Crystal record: Mg4GaPb5 (P4/mmm)

Mg4GaPb5 was built from Mg4GaSn5 (P4/mmm) by replacing Sn by Pb.

How was it computed?
The geometry is from r2SCAN (VASP, 450 eV cutoff) under symmetry constraints. Values from the machine-learned potential SevenNet-0 follow a separate relaxation.

Computing times, on virtual CPUs of a shared AMD EPYC server
Method | k-points | One run
r2SCAN (VASP) | 9×9×2 | not given
r2SCAN (GPAW) | 9×9×2 | 3.7 min on 8 CPUs
mBEEF (VASP) | 9×9×2 | not given
TPSS (VASP) | 9×9×2 | not given
SevenNet-0 | n/a | under 1 s on 1 CPU
One run is the wall time to compute the 10-atom cell from scratch, at fixed geometry with those k-points, plus any analysis of its bands, orbitals and charges, which differs between methods.

The density of states is a broadened average over interpolated bands, and can be 20% or more from the value at the Fermi level itself.

Where are the atoms?
The crystal is tetragonal (P4/mmm). Its primitive cell in fractional coordinates:
a, b, c = 3.491, 3.491, 20.994 Å; α, β, γ = 90°, 90°, 90°
Mg 0 0 0.2004
Mg 0 0 0.7996
Mg 0 0 0.4002
Mg 0 0 0.5998
Ga 0 0 0
Pb 0.5 0.5 0.5
Pb 0.5 0.5 0.1004
Pb 0.5 0.5 0.8996
Pb 0.5 0.5 0.2997
Pb 0.5 0.5 0.7003

What does the calculation predict?
Method | Formation energy (eV/atom) | Volume per atom (Å³) | Bulk modulus (GPa) | Density of states at E_F (states/eV per atom)
r2SCAN | −0.023 | 25.58 | n/a | 0.41
SevenNet-0 | −0.022 | 26.51 | 39 | n/a

It has no band gap in r2SCAN.

What is known of its stability?
At 0 K, SevenNet-0 finds no imaginary vibration in a supercell of 40 atoms.